Relaxed structures from a DFT study of Cd on W's site in WS2 (P63/mmc)

They can include metastable forms and reference structures, such as a clean host or a free molecule. Learned potentials proposed many of the starting structures, and made any amorphous part.

A periodic cell (CdS36W17, charge -2), relaxed in r2SCAN+rVV10:
54
Lattice="9.5115 0 0 4.7557 8.2372 0 0 0 12.4942" pbc="T T T"
S 1.735 0.801 1.5
S 7.778 0.823 1.507
S 9.493 3.854 1.503
S 7.958 6.424 1.524
S 11.085 6.407 1.537
S 4.747 0.917 1.551
S 3.172 3.666 1.574
S 6.359 3.66 1.573
S 4.76 6.428 1.575
W 3.206 1.819 3.117
W 6.282 1.814 3.119
Cd 9.531 1.855 3.124
W 4.764 4.583 3.118
W 11.102 4.631 3.119
W 7.923 4.669 3.118
W 6.422 7.268 3.117
W 9.508 7.315 3.118
W 12.624 7.269 3.118
S 1.736 0.798 4.735
S 7.776 0.819 4.731
S 4.747 0.915 4.685
S 3.171 3.665 4.662
S 6.359 3.659 4.663
S 9.494 3.856 4.737
S 4.762 6.428 4.661
S 7.957 6.425 4.711
S 11.085 6.405 4.698
S 3.169 1.829 7.807
S 6.34 1.828 7.806
S 9.51 1.829 7.807
S 4.755 4.576 7.808
S 7.925 4.575 7.807
S 11.094 4.575 7.806
S 6.339 7.321 7.808
S 9.51 7.323 7.808
S 12.679 7.322 7.806
W 1.591 0.918 9.369
W 4.759 0.922 9.369
W 7.929 0.918 9.369
W 3.173 3.664 9.369
W 6.345 3.663 9.369
W 9.516 3.667 9.368
W 4.759 6.411 9.369
W 7.929 6.41 9.369
W 11.103 6.409 9.369
S 3.168 1.828 10.933
S 6.34 1.827 10.932
S 9.51 1.83 10.93
S 4.755 4.575 10.93
S 7.925 4.574 10.93
S 11.096 4.575 10.93
S 6.34 7.321 10.931
S 9.512 7.32 10.93
S 12.68 7.322 10.932

A periodic cell (CdS36W17, charge -2, atomic moments summing to 1.6 μB), relaxed in r2SCAN+rVV10:
54
Lattice="9.5115 0 0 4.7557 8.2372 0 0 0 12.4942" pbc="T T T"
S 1.745 0.81 1.494
S 7.813 0.85 1.519
S 4.77 0.899 1.523
S 9.501 3.869 1.487
S 7.945 6.424 1.529
S 11.089 6.437 1.527
S 3.136 3.642 1.589
S 6.348 3.662 1.576
S 4.758 6.407 1.575
W 3.243 1.767 3.12
W 6.27 1.806 3.118
Cd 9.561 1.874 3.122
W 4.744 4.567 3.119
W 7.902 4.66 3.119
W 11.078 4.672 3.118
W 6.392 7.257 3.12
W 9.515 7.328 3.119
W 12.634 7.269 3.121
S 3.135 3.643 4.649
S 1.746 0.808 4.746
S 7.813 0.846 4.721
S 4.773 0.897 4.715
S 6.349 3.661 4.66
S 4.758 6.405 4.665
S 7.945 6.423 4.709
S 11.089 6.433 4.711
S 9.501 3.869 4.751
S 3.169 1.828 7.806
S 6.34 1.827 7.806
S 9.51 1.83 7.806
S 4.753 4.575 7.806
S 7.923 4.574 7.807
S 11.094 4.575 7.805
S 6.338 7.321 7.808
S 9.509 7.323 7.808
S 12.68 7.324 7.804
W 1.589 0.918 9.368
W 4.76 0.92 9.369
W 7.93 0.919 9.368
W 3.173 3.663 9.368
W 6.344 3.662 9.368
W 9.515 3.666 9.368
W 4.758 6.41 9.368
W 7.928 6.41 9.368
W 11.102 6.41 9.367
S 3.168 1.828 10.931
S 6.341 1.827 10.932
S 9.51 1.829 10.93
S 4.754 4.574 10.93
S 7.923 4.574 10.928
S 11.095 4.575 10.929
S 6.338 7.321 10.93
S 9.511 7.319 10.928
S 12.68 7.322 10.93

A periodic cell (CdS36W17), relaxed in r2SCAN+rVV10:
54
Lattice="9.5115 0 0 4.7557 8.2372 0 0 0 12.4942" pbc="T T T"
S 1.768 0.765 1.481
S 4.775 0.904 1.54
S 7.838 0.859 1.522
S 9.476 3.901 1.482
S 7.951 6.422 1.486
S 11.095 6.431 1.538
S 3.107 3.624 1.586
S 6.335 3.658 1.562
S 4.75 6.392 1.557
W 3.206 1.738 3.115
W 6.3 1.815 3.109
Cd 9.617 1.905 3.107
W 4.729 4.555 3.112
W 7.861 4.692 3.114
W 11.036 4.655 3.114
W 6.402 7.203 3.108
W 9.509 7.322 3.111
W 12.655 7.284 3.109
S 3.11 3.625 4.642
S 1.768 0.762 4.74
S 4.781 0.902 4.684
S 7.85 0.863 4.688
S 6.335 3.656 4.662
S 9.475 3.913 4.75
S 4.75 6.394 4.662
S 7.949 6.425 4.736
S 11.098 6.436 4.684
S 3.169 1.826 7.796
S 6.338 1.827 7.796
S 9.51 1.827 7.794
S 4.75 4.572 7.796
S 7.921 4.573 7.796
S 11.094 4.574 7.794
S 6.337 7.318 7.798
S 9.51 7.322 7.797
S 12.679 7.32 7.795
W 1.589 0.917 9.355
W 4.759 0.919 9.355
W 7.93 0.918 9.354
W 3.172 3.662 9.354
W 6.343 3.662 9.355
W 9.514 3.664 9.352
W 4.757 6.408 9.354
W 7.929 6.409 9.354
W 11.101 6.409 9.353
S 3.168 1.827 10.914
S 6.339 1.827 10.913
S 9.509 1.829 10.913
S 4.75 4.572 10.912
S 7.923 4.573 10.909
S 11.093 4.574 10.911
S 6.337 7.318 10.912
S 9.511 7.318 10.911
S 12.678 7.319 10.912

A periodic cell (CdS36W17, atomic moments summing to 1.7 μB), relaxed in r2SCAN+rVV10:
54
Lattice="9.5115 0 0 4.7557 8.2372 0 0 0 12.4942" pbc="T T T"
S 1.74 0.796 1.492
S 7.794 0.832 1.499
S 9.488 3.863 1.498
S 7.95 6.423 1.527
S 11.091 6.416 1.548
S 4.763 0.915 1.558
S 3.158 3.657 1.578
S 6.356 3.657 1.575
S 4.759 6.418 1.571
W 3.197 1.794 3.118
W 6.303 1.805 3.124
Cd 9.546 1.858 3.124
W 4.754 4.574 3.119
W 11.079 4.628 3.121
W 7.923 4.658 3.122
W 6.406 7.275 3.117
W 9.512 7.323 3.119
W 12.636 7.294 3.114
S 1.738 0.795 4.743
S 7.79 0.833 4.742
S 4.757 0.913 4.682
S 3.158 3.657 4.66
S 6.354 3.659 4.668
S 9.49 3.868 4.747
S 4.758 6.42 4.663
S 7.949 6.425 4.711
S 11.095 6.42 4.689
S 3.17 1.828 7.811
S 6.338 1.827 7.809
S 9.511 1.828 7.809
S 4.754 4.575 7.81
S 7.924 4.575 7.809
S 11.095 4.575 7.808
S 6.339 7.32 7.811
S 9.509 7.322 7.811
S 12.68 7.321 7.809
W 1.59 0.919 9.369
W 4.76 0.92 9.369
W 7.93 0.919 9.368
W 3.174 3.664 9.368
W 6.345 3.664 9.367
W 9.516 3.666 9.366
W 4.759 6.411 9.368
W 7.929 6.41 9.368
W 11.102 6.41 9.367
S 3.168 1.829 10.928
S 6.34 1.829 10.927
S 9.509 1.83 10.926
S 4.754 4.574 10.925
S 7.924 4.575 10.924
S 11.095 4.576 10.924
S 6.339 7.321 10.926
S 9.511 7.32 10.925
S 12.678 7.321 10.926

A periodic cell (CdS36W17, charge -1, atomic moments summing to 0.8 μB), relaxed in r2SCAN+rVV10:
54
Lattice="9.5115 0 0 4.7557 8.2372 0 0 0 12.4942" pbc="T T T"
S 1.752 0.791 1.496
S 7.803 0.84 1.522
S 4.761 0.909 1.544
S 9.491 3.88 1.496
S 7.954 6.426 1.514
S 11.088 6.423 1.54
S 3.145 3.648 1.585
S 6.353 3.659 1.574
S 4.757 6.415 1.571
W 3.216 1.779 3.119
W 6.286 1.81 3.119
Cd 9.562 1.873 3.123
W 4.752 4.573 3.119
W 11.074 4.65 3.119
W 7.9 4.677 3.12
W 6.408 7.245 3.117
W 9.509 7.323 3.119
W 12.637 7.276 3.119
S 1.753 0.79 4.741
S 7.802 0.838 4.718
S 4.762 0.907 4.694
S 3.145 3.648 4.653
S 6.353 3.658 4.664
S 9.491 3.882 4.746
S 4.758 6.415 4.666
S 7.953 6.427 4.723
S 11.088 6.422 4.697
S 3.169 1.829 7.809
S 6.339 1.828 7.808
S 9.51 1.829 7.808
S 4.753 4.575 7.809
S 7.923 4.575 7.809
S 11.095 4.575 7.807
S 6.338 7.321 7.81
S 9.51 7.323 7.809
S 12.679 7.322 7.807
W 1.589 0.918 9.369
W 4.759 0.92 9.369
W 7.93 0.919 9.368
W 3.173 3.664 9.368
W 6.344 3.663 9.369
W 9.515 3.666 9.367
W 4.758 6.41 9.368
W 7.929 6.41 9.368
W 11.102 6.41 9.368
S 3.168 1.828 10.929
S 6.34 1.827 10.929
S 9.51 1.83 10.928
S 4.753 4.574 10.928
S 7.924 4.574 10.926
S 11.095 4.575 10.927
S 6.339 7.32 10.928
S 9.511 7.32 10.927
S 12.679 7.321 10.928

A periodic cell (CdS36W17, charge -1, atomic moments summing to 2.5 μB), relaxed in r2SCAN+rVV10:
54
Lattice="9.5115 0 0 4.7557 8.2372 0 0 0 12.4942" pbc="T T T"
S 1.732 0.81 1.487
S 7.808 0.844 1.498
S 4.767 0.908 1.544
S 9.495 3.852 1.486
S 7.943 6.421 1.538
S 11.093 6.425 1.542
S 3.153 3.653 1.578
S 6.35 3.66 1.575
S 4.758 6.413 1.576
W 3.215 1.789 3.119
W 6.292 1.804 3.12
Cd 9.546 1.861 3.122
W 4.747 4.569 3.119
W 7.922 4.644 3.119
W 11.082 4.638 3.119
W 6.395 7.284 3.119
W 9.515 7.326 3.119
W 12.635 7.291 3.118
S 7.806 0.843 4.742
S 4.766 0.907 4.694
S 3.153 3.653 4.66
S 6.35 3.661 4.663
S 4.758 6.413 4.662
S 7.944 6.42 4.7
S 11.094 6.425 4.695
S 1.732 0.809 4.752
S 9.496 3.854 4.754
S 3.17 1.828 7.809
S 6.339 1.828 7.808
S 9.51 1.829 7.808
S 4.754 4.575 7.808
S 7.924 4.575 7.808
S 11.095 4.575 7.807
S 6.338 7.321 7.809
S 9.509 7.322 7.81
S 12.681 7.322 7.807
W 1.589 0.919 9.368
W 4.76 0.92 9.369
W 7.931 0.919 9.368
W 3.174 3.664 9.368
W 6.344 3.664 9.367
W 9.515 3.665 9.367
W 4.759 6.41 9.369
W 7.928 6.41 9.368
W 11.102 6.41 9.367
S 3.168 1.829 10.929
S 6.341 1.828 10.929
S 9.51 1.83 10.928
S 4.754 4.574 10.928
S 7.924 4.574 10.926
S 11.095 4.576 10.927
S 6.339 7.321 10.928
S 9.51 7.319 10.926
S 12.679 7.322 10.928

A periodic cell (CdS36W17, charge +1, atomic moments summing to 0.9 μB), relaxed in r2SCAN+rVV10:
54
Lattice="9.5115 0 0 4.7557 8.2372 0 0 0 12.4942" pbc="T T T"
S 1.751 0.78 1.476
S 4.774 0.907 1.542
S 7.832 0.852 1.506
S 9.479 3.882 1.479
S 7.948 6.421 1.494
S 11.094 6.425 1.536
S 3.119 3.628 1.581
S 6.345 3.652 1.567
S 4.753 6.4 1.559
W 3.202 1.744 3.112
W 6.304 1.799 3.117
Cd 9.587 1.884 3.106
W 4.737 4.559 3.11
W 11.041 4.649 3.111
W 7.887 4.687 3.114
W 6.409 7.227 3.106
W 9.513 7.325 3.11
W 12.642 7.294 3.101
S 3.118 3.633 4.641
S 1.746 0.781 4.738
S 4.77 0.906 4.682
S 7.835 0.858 4.708
S 6.344 3.655 4.658
S 9.482 3.885 4.747
S 4.75 6.403 4.654
S 7.946 6.424 4.726
S 11.099 6.431 4.68
S 3.17 1.826 7.8
S 6.339 1.826 7.799
S 9.511 1.827 7.796
S 4.752 4.572 7.798
S 7.923 4.574 7.798
S 11.094 4.573 7.797
S 6.338 7.318 7.801
S 9.509 7.322 7.799
S 12.681 7.32 7.798
W 1.589 0.917 9.357
W 4.759 0.918 9.358
W 7.931 0.918 9.355
W 3.173 3.663 9.355
W 6.343 3.663 9.354
W 9.514 3.664 9.354
W 4.758 6.409 9.356
W 7.928 6.408 9.355
W 11.1 6.409 9.353
S 3.168 1.828 10.914
S 6.341 1.829 10.913
S 9.51 1.83 10.915
S 4.752 4.573 10.913
S 7.923 4.574 10.91
S 11.095 4.576 10.911
S 6.339 7.319 10.912
S 9.511 7.318 10.912
S 12.678 7.32 10.912

A periodic cell (CdS36W17, charge -4), relaxed in r2SCAN+rVV10:
54
Lattice="9.5115 0 0 4.7557 8.2372 0 0 0 12.4942" pbc="T T T"
S 1.726 0.821 1.502
S 7.8 0.845 1.499
S 4.766 0.903 1.514
S 9.502 3.85 1.488
S 7.944 6.425 1.536
S 11.091 6.435 1.521
S 3.152 3.65 1.582
S 6.345 3.665 1.57
S 4.762 6.413 1.581
W 3.252 1.785 3.121
W 6.256 1.81 3.114
Cd 9.539 1.857 3.122
W 4.75 4.572 3.119
W 7.914 4.655 3.112
W 11.095 4.667 3.115
W 6.399 7.269 3.126
W 9.516 7.329 3.119
W 12.625 7.259 3.125
S 1.736 0.816 4.749
S 7.801 0.837 4.74
S 4.773 0.901 4.723
S 3.15 3.653 4.655
S 6.352 3.664 4.656
S 9.501 3.843 4.741
S 4.76 6.406 4.67
S 7.947 6.42 4.703
S 11.088 6.426 4.718
S 3.172 1.828 7.802
S 6.341 1.82 7.796
S 9.513 1.832 7.801
S 4.761 4.578 7.797
S 7.92 4.574 7.806
S 11.096 4.576 7.802
S 6.333 7.318 7.805
S 9.513 7.323 7.798
S 12.677 7.329 7.792
W 1.591 0.916 9.366
W 4.762 0.914 9.369
W 7.93 0.921 9.368
W 6.34 3.649 9.367
W 3.18 3.667 9.368
W 9.515 3.666 9.37
W 4.749 6.412 9.368
W 7.931 6.414 9.368
W 11.099 6.414 9.367
S 3.17 1.83 10.936
S 6.342 1.821 10.946
S 9.514 1.83 10.934
S 4.762 4.578 10.939
S 7.918 4.573 10.928
S 11.096 4.578 10.931
S 6.334 7.321 10.932
S 9.514 7.323 10.939
S 12.676 7.328 10.937

A periodic cell (CdS36W17, charge -3, atomic moments summing to 0.8 μB), relaxed in r2SCAN+rVV10:
54
Lattice="9.5115 0 0 4.7557 8.2372 0 0 0 12.4942" pbc="T T T"
S 1.729 0.811 1.497
S 7.793 0.836 1.506
S 4.755 0.91 1.533
S 9.496 3.849 1.492
S 7.952 6.424 1.53
S 11.087 6.418 1.531
S 3.163 3.659 1.577
S 6.353 3.662 1.573
S 4.761 6.421 1.579
W 3.228 1.805 3.119
W 6.268 1.812 3.117
Cd 9.542 1.86 3.122
W 4.757 4.578 3.119
W 11.1 4.645 3.118
W 7.918 4.663 3.116
W 6.412 7.268 3.121
W 9.51 7.32 3.119
W 12.623 7.265 3.121
S 1.734 0.807 4.744
S 7.792 0.832 4.734
S 4.758 0.908 4.704
S 3.162 3.66 4.66
S 6.355 3.662 4.66
S 9.496 3.848 4.744
S 4.761 6.418 4.664
S 7.953 6.423 4.707
S 11.086 6.414 4.707
S 3.17 1.829 7.804
S 6.34 1.825 7.802
S 9.511 1.83 7.804
S 4.756 4.577 7.803
S 7.924 4.575 7.805
S 11.095 4.575 7.803
S 6.337 7.32 7.806
S 9.511 7.323 7.804
S 12.679 7.325 7.8
W 1.59 0.917 9.367
W 4.76 0.92 9.369
W 7.929 0.918 9.368
W 3.175 3.664 9.368
W 6.343 3.66 9.368
W 9.515 3.666 9.369
W 4.756 6.411 9.369
W 7.929 6.41 9.368
W 11.102 6.41 9.368
S 3.168 1.828 10.935
S 6.342 1.825 10.937
S 9.511 1.829 10.932
S 4.757 4.575 10.934
S 7.922 4.574 10.93
S 11.096 4.576 10.931
S 6.339 7.322 10.932
S 9.512 7.321 10.933
S 12.678 7.324 10.934

A periodic cell (CdS76W37, charge -2), relaxed in r2SCAN+rVV10:
114
Lattice="-11.0967 -8.2372 0 -12.6819 5.4914 0 -6.341 0 -12.4942" pbc="T T T"
S -15.668 -7.428 -10.981
S -17.437 -4.35 -10.982
S -8.103 0.809 -10.976
S -23.737 -4.584 -10.941
S -20.569 -4.59 -10.911
S -14.295 -4.593 -10.912
S -25.292 -1.856 -10.942
S -12.708 -1.853 -10.941
S -9.571 -1.875 -10.942
S -22.164 -1.833 -10.937
S -15.845 -1.756 -10.943
S -19.031 -1.746 -10.942
S -23.795 0.898 -10.938
S -20.615 0.946 -10.938
S -14.263 0.92 -10.942
S -11.155 0.887 -10.942
S -17.442 0.958 -10.941
S -15.79 3.627 -10.944
S -19.023 3.699 -10.911
W -14.178 -6.453 -9.373
Cd -17.426 -6.387 -9.37
W -25.311 -3.683 -9.373
W -22.162 -3.665 -9.373
W -12.7 -3.679 -9.373
W -15.849 -3.557 -9.372
W -19.02 -3.549 -9.373
W -8.013 -0.966 -9.373
W -23.745 -0.93 -9.373
W -20.605 -0.873 -9.373
W -17.437 -0.853 -9.373
W -14.265 -0.894 -9.373
W -11.141 -0.942 -9.373
W -22.224 1.816 -9.373
W -15.833 1.829 -9.373
W -12.692 1.825 -9.373
W -9.591 1.782 -9.373
W -19.027 1.862 -9.373
W -17.35 4.527 -9.373
S -15.666 -7.428 -7.764
S -20.569 -4.589 -7.834
S -14.294 -4.593 -7.833
S -11.113 -4.594 -7.809
S -17.437 -4.349 -7.762
S -25.292 -1.856 -7.804
S -12.708 -1.853 -7.805
S -9.571 -1.876 -7.804
S -22.164 -1.832 -7.809
S -15.845 -1.755 -7.803
S -19.031 -1.746 -7.804
S -8.104 0.808 -7.768
S -20.615 0.946 -7.809
S -14.263 0.92 -7.804
S -11.155 0.887 -7.803
S -17.442 0.958 -7.805
S -15.789 3.627 -7.802
S -19.022 3.699 -7.834
S -12.64 3.653 -7.805
S -17.436 -6.406 -4.697
S -14.262 -6.406 -4.688
S -11.095 -6.406 -4.678
S -22.192 -3.658 -4.684
S -19.025 -3.658 -4.69
S -15.849 -3.66 -4.69
S -12.679 -3.662 -4.684
S -9.513 -3.663 -4.683
S -20.61 -0.915 -4.683
S -17.438 -0.915 -4.688
S -14.265 -0.915 -4.686
S -11.096 -0.915 -4.687
S -7.926 -0.918 -4.69
S -4.754 -0.917 -4.69
S -19.024 1.831 -4.687
S -15.852 1.831 -4.686
S -12.681 1.833 -4.686
S -9.513 1.832 -4.69
S -14.266 4.58 -4.685
W -12.682 -7.321 -3.118
W -20.608 -4.576 -3.125
W -17.437 -4.575 -3.132
W -14.266 -4.576 -3.124
W -11.096 -4.575 -3.117
W -7.926 -4.576 -3.123
W -22.192 -1.83 -3.117
W -19.023 -1.83 -3.125
W -15.852 -1.831 -3.126
W -12.681 -1.83 -3.124
W -9.51 -1.83 -3.125
W -6.34 -1.83 -3.125
W -17.437 0.915 -3.126
W -14.266 0.916 -3.125
W -11.096 0.916 -3.125
W -7.926 0.916 -3.133
W -4.754 0.916 -3.131
W -15.852 3.662 -3.125
W -12.681 3.662 -3.124
S -14.271 -6.406 -1.562
S -11.097 -6.406 -1.552
S -22.192 -3.663 -1.559
S -19.021 -3.661 -1.564
S -15.853 -3.662 -1.565
S -12.684 -3.659 -1.559
S -9.509 -3.658 -1.559
S -6.34 -3.66 -1.562
S -20.605 -0.914 -1.559
S -17.436 -0.915 -1.564
S -14.267 -0.915 -1.564
S -11.095 -0.915 -1.562
S -7.925 -0.912 -1.566
S -4.755 -0.912 -1.564
S -15.852 1.831 -1.564
S -12.681 1.831 -1.562
S -9.509 1.829 -1.566
S -6.341 1.831 -1.571
S -14.267 4.575 -1.56

A periodic cell (CdS76W37), relaxed in r2SCAN+rVV10:
114
Lattice="-11.0967 -8.2372 0 -12.6819 5.4914 0 -6.341 0 -12.4942" pbc="T T T"
S -15.647 -7.431 -10.992
S -17.429 -4.334 -10.992
S -8.069 0.828 -10.957
S -23.75 -4.594 -10.94
S -20.586 -4.587 -10.916
S -14.334 -4.614 -10.893
S -25.279 -1.869 -10.942
S -12.71 -1.862 -10.937
S -9.568 -1.877 -10.933
S -22.172 -1.84 -10.932
S -19.037 -1.763 -10.935
S -15.846 -1.738 -10.946
S -23.81 0.898 -10.935
S -20.628 0.932 -10.937
S -17.456 0.949 -10.938
S -14.268 0.919 -10.937
S -11.153 0.885 -10.937
S -15.808 3.622 -10.936
S -19.027 3.678 -10.917
W -14.175 -6.515 -9.368
Cd -17.389 -6.37 -9.371
W -25.318 -3.688 -9.368
W -22.177 -3.676 -9.368
W -12.715 -3.685 -9.368
W -19.049 -3.57 -9.368
W -15.898 -3.523 -9.368
W -7.999 -0.957 -9.369
W -23.751 -0.927 -9.368
W -20.614 -0.885 -9.368
W -17.441 -0.861 -9.368
W -14.263 -0.899 -9.368
W -11.141 -0.945 -9.368
W -22.229 1.805 -9.368
W -19.044 1.848 -9.369
W -15.848 1.822 -9.368
W -12.695 1.824 -9.368
W -9.578 1.781 -9.369
W -17.382 4.509 -9.369
S -20.586 -4.587 -7.821
S -14.333 -4.614 -7.843
S -11.128 -4.593 -7.802
S -25.279 -1.869 -7.794
S -12.71 -1.862 -7.799
S -9.567 -1.877 -7.803
S -22.172 -1.84 -7.805
S -19.038 -1.763 -7.801
S -15.846 -1.737 -7.79
S -8.066 0.83 -7.783
S -20.628 0.932 -7.8
S -17.456 0.949 -7.799
S -14.268 0.919 -7.8
S -11.153 0.885 -7.799
S -15.809 3.623 -7.801
S -12.654 3.643 -7.797
S -19.027 3.679 -7.821
S -15.648 -7.43 -7.746
S -17.429 -4.335 -7.744
S -17.435 -6.406 -4.691
S -14.261 -6.406 -4.683
S -11.095 -6.406 -4.676
S -22.192 -3.658 -4.681
S -19.024 -3.658 -4.684
S -15.849 -3.658 -4.685
S -12.681 -3.662 -4.682
S -9.512 -3.661 -4.681
S -20.609 -0.915 -4.681
S -17.437 -0.914 -4.683
S -14.266 -0.914 -4.683
S -11.095 -0.914 -4.684
S -7.925 -0.917 -4.685
S -4.754 -0.917 -4.683
S -19.023 1.832 -4.683
S -15.852 1.831 -4.682
S -12.681 1.832 -4.682
S -9.512 1.832 -4.685
S -14.266 4.579 -4.68
W -12.68 -7.321 -3.116
W -20.607 -4.576 -3.122
W -17.436 -4.575 -3.127
W -14.266 -4.576 -3.122
W -11.096 -4.575 -3.117
W -7.926 -4.575 -3.121
W -22.191 -1.83 -3.116
W -19.022 -1.83 -3.122
W -15.851 -1.83 -3.122
W -12.681 -1.83 -3.123
W -9.51 -1.829 -3.123
W -6.34 -1.83 -3.121
W -17.437 0.916 -3.122
W -14.266 0.917 -3.122
W -11.096 0.916 -3.123
W -7.925 0.916 -3.127
W -4.754 0.916 -3.126
W -15.851 3.662 -3.121
W -12.681 3.662 -3.121
S -14.269 -6.406 -1.56
S -11.095 -6.405 -1.552
S -22.191 -3.663 -1.559
S -19.02 -3.661 -1.563
S -15.852 -3.661 -1.563
S -12.684 -3.658 -1.56
S -9.508 -3.657 -1.559
S -6.341 -3.661 -1.56
S -20.604 -0.914 -1.559
S -17.436 -0.915 -1.561
S -14.266 -0.914 -1.562
S -11.096 -0.914 -1.562
S -7.925 -0.912 -1.563
S -4.755 -0.913 -1.561
S -15.852 1.831 -1.561
S -12.681 1.832 -1.561
S -9.509 1.83 -1.563
S -6.34 1.832 -1.567
S -14.266 4.575 -1.558

A periodic cell (CdS76W37, charge -1, atomic moments summing to 0.8 μB), relaxed in r2SCAN+rVV10:
114
Lattice="-11.0967 -8.2372 0 -12.6819 5.4914 0 -6.341 0 -12.4942" pbc="T T T"
S -15.655 -7.439 -10.996
S -17.435 -4.368 -10.979
S -8.092 0.806 -10.973
S -23.744 -4.589 -10.941
S -20.584 -4.588 -10.918
S -14.306 -4.602 -10.907
S -25.293 -1.862 -10.941
S -12.711 -1.857 -10.94
S -9.579 -1.883 -10.944
S -22.169 -1.835 -10.937
S -19.034 -1.761 -10.939
S -15.848 -1.753 -10.946
S -23.803 0.895 -10.938
S -20.619 0.939 -10.939
S -14.265 0.916 -10.941
S -11.151 0.886 -10.94
S -17.45 0.951 -10.941
S -15.794 3.618 -10.943
S -19.027 3.7 -10.908
W -14.177 -6.47 -9.372
Cd -17.409 -6.403 -9.37
W -25.317 -3.687 -9.372
W -22.17 -3.668 -9.372
W -12.705 -3.68 -9.372
W -19.036 -3.569 -9.372
W -15.869 -3.549 -9.371
W -8.031 -0.963 -9.372
W -23.75 -0.931 -9.372
W -20.61 -0.88 -9.372
W -17.44 -0.862 -9.372
W -14.266 -0.898 -9.372
W -11.142 -0.947 -9.372
W -22.227 1.807 -9.372
W -15.841 1.82 -9.372
W -12.693 1.822 -9.372
W -9.587 1.794 -9.372
W -19.035 1.855 -9.372
W -17.346 4.522 -9.372
S -20.585 -4.588 -7.825
S -14.306 -4.602 -7.836
S -11.121 -4.597 -7.806
S -17.435 -4.366 -7.764
S -25.292 -1.862 -7.802
S -12.711 -1.857 -7.803
S -9.578 -1.884 -7.8
S -22.169 -1.834 -7.807
S -19.035 -1.76 -7.805
S -15.848 -1.753 -7.798
S -8.092 0.806 -7.77
S -20.619 0.939 -7.806
S -14.265 0.916 -7.803
S -11.151 0.886 -7.804
S -17.45 0.952 -7.804
S -15.794 3.618 -7.801
S -12.647 3.649 -7.803
S -19.027 3.7 -7.836
S -15.654 -7.44 -7.746
S -17.436 -6.406 -4.695
S -14.262 -6.405 -4.686
S -11.095 -6.405 -4.678
S -22.192 -3.658 -4.684
S -19.024 -3.659 -4.688
S -15.849 -3.659 -4.688
S -12.68 -3.662 -4.683
S -9.513 -3.662 -4.683
S -20.61 -0.915 -4.683
S -17.438 -0.915 -4.687
S -14.265 -0.914 -4.685
S -11.096 -0.915 -4.686
S -7.926 -0.917 -4.688
S -4.754 -0.917 -4.687
S -19.023 1.832 -4.686
S -15.852 1.831 -4.685
S -12.681 1.832 -4.685
S -9.513 1.833 -4.688
S -14.266 4.579 -4.684
W -12.681 -7.321 -3.118
W -20.607 -4.575 -3.124
W -17.437 -4.575 -3.13
W -14.266 -4.575 -3.124
W -11.096 -4.575 -3.117
W -7.926 -4.575 -3.123
W -22.192 -1.83 -3.117
W -19.023 -1.83 -3.125
W -15.852 -1.83 -3.125
W -12.681 -1.83 -3.123
W -9.51 -1.83 -3.124
W -6.34 -1.83 -3.124
W -17.438 0.916 -3.125
W -14.266 0.916 -3.124
W -11.096 0.916 -3.125
W -7.925 0.916 -3.131
W -4.754 0.916 -3.13
W -15.852 3.662 -3.124
W -12.681 3.662 -3.124
S -14.27 -6.406 -1.562
S -11.096 -6.406 -1.553
S -22.192 -3.663 -1.56
S -19.021 -3.661 -1.565
S -15.853 -3.661 -1.565
S -12.684 -3.659 -1.559
S -9.509 -3.658 -1.559
S -6.341 -3.66 -1.562
S -20.604 -0.913 -1.56
S -17.437 -0.915 -1.564
S -14.267 -0.914 -1.563
S -11.096 -0.914 -1.562
S -7.925 -0.912 -1.565
S -4.755 -0.912 -1.564
S -15.852 1.831 -1.564
S -12.681 1.832 -1.562
S -9.509 1.83 -1.566
S -6.34 1.832 -1.57
S -14.267 4.575 -1.56
